Computed properties of MnTaSe2Te2 (P-6m2)

MnTaSe2Te2 was built from CrTaSe2Te2 (P-6m2; itself made from MoSe2 by substitution) by replacing Cr by Mn.

Method
We optimised the atoms and lattice with plane-wave rVV10 in the DFT code, keeping the symmetry. We then ran r2SCAN on the result.

Computing times, on virtual CPUs of a shared Intel Xeon (Granite Rapids) server
Method | k-points | One run
rVV10 | 12×12×3 | 2 min on 2 CPUs
r2SCAN | 12×12×3 | 3.3 min on 1 CPU
One run is the wall time to compute the 6-atom cell from scratch, at fixed geometry with those k-points, plus any analysis of its bands, orbitals and charges, which differs between methods.

The density of states is a broadened average over interpolated bands, and can be 20% or more from the value at the Fermi level itself. The formation energy's elemental references include antiferromagnetic fcc Mn. Bulk MnTaSe2Te2 was computed with parallel spins. At its relaxed geometry under rVV10, the lower of two antiparallel starts ends about 100 meV per magnetic atom lower, so the moment, gap and stability given are not the ground state's. The geometry comes from the rVV10 functional, which tends to make lattice constants too large, by up to about 3%.

Structure
The crystal is hexagonal (P-6m2). Its primitive cell in POSCAR format:
MnTaSe2Te2
1.0
3.5791 0 0
-1.7895 3.0996 0
0 0 13.2234
Mn Se Te Ta
1 2 2 1
Direct
0.3333 0.6667 0
0.3333 0.6667 0.6258
0.3333 0.6667 0.3742
0.6667 0.3333 0.1297
0.6667 0.3333 0.8703
0.6667 0.3333 0.5

Properties
Method | Formation energy (eV/atom) | Spin moment per atom (μB) | Volume per atom (Å³) | Density of states at E_F (states/eV per atom)
rVV10 | −0.391 | 0.45 | 24.45 | 0.70
r2SCAN | n/a | 0.58 | n/a | 0.43

It has no band gap in rVV10, and the states at the Fermi level are mainly Ta d and Mn d.